Hexagonal TiNbCu2 from first principles

TiNbCu2 was derived from TiTaCu2 (P-6m2; itself made from Ti by substitution) by replacing Ta by Nb.

How was it computed?
Our DFT code relaxed the cell in r2SCAN, with our DFT code's soft PAW datasets, plane waves to 500 eV, Gaussian smearing of 0.1 eV. A copy was also relaxed with PBEsol (our DFT code).

Computing times, on virtual CPUs of a shared Intel Xeon (Granite Rapids) server
Method | k-points | One run
r2SCAN (our DFT code) | 17×17×5 | 98 s on 1 CPU
PBEsol (our DFT code) | 17×17×5 | 55 s on 1 CPU
r2SCAN+rVV10 (VASP) | 17×17×5 | not given
One run is the wall time to compute the 4-atom cell from scratch, at fixed geometry with those k-points, plus any analysis of its bands, orbitals and charges, which differs between methods.

A machine-learned potential finds that this structure, once disturbed, distorts and gains at least 149 meV per atom. The plasma energy is the unscreened one, from the bands' slopes on the Fermi surface, which was sampled on a fine grid of its own, and not on the k-mesh. It is not the plasmon's energy, which is shifted by transitions between bands. Among metals that have been measured, Drude fits to optical data mostly come within 10% of such values for simple and noble metals. They are up to about 40% lower for transition metals and their compounds, and lower still for strongly correlated ones. The mean over directions is a root mean square. The product ρλ of resistivity and mean free path follows from the Fermi surface alone, which was sampled on a fine grid of its own, and not on the k-mesh. It assumes one mean free path λ for all electrons, and gives neither ρ nor λ by itself. The smaller it is, the less resistivity a thin film's or wire's surfaces add. As a guide to real films it is rough: among metals that have been measured, fits to resistivity against thickness match it for some, and are larger for most, at times tenfold. The mean over directions is a harmonic one.

Where are the atoms?
The crystal is hexagonal (P-6m2). Its primitive cell in POSCAR format:
TiNbCu2
1.0
2.7186 0 0
-1.3593 2.3543 0
0 0 9.1735
Ti Cu Nb
1 2 1
Direct
0 0 0
0.3333 0.6667 0.2446
0.3333 0.6667 0.7554
0 0 0.5

What is known of its stability?
At 0 K, PBEsol finds it unstable against strain. In r2SCAN it is unstable against its elements.

What does the calculation predict?
Property | Method and value
Formation energy (eV/atom) | r2SCAN gives 0.209, PBEsol gives 0.174
Volume per atom (Å³) | r2SCAN gives 14.68, PBEsol gives 14.34
Drude plasma energy (mean over directions), in eV | r2SCAN gives 4.48, PBEsol gives 4.57
Resistivity times mean free path, ρλ (mean over directions), in 10⁻¹⁶ Ω m² | r2SCAN gives 9.69, PBEsol gives 9.13

It has no band gap in r2SCAN, and the states at the Fermi level are mainly Ti d and Nb d.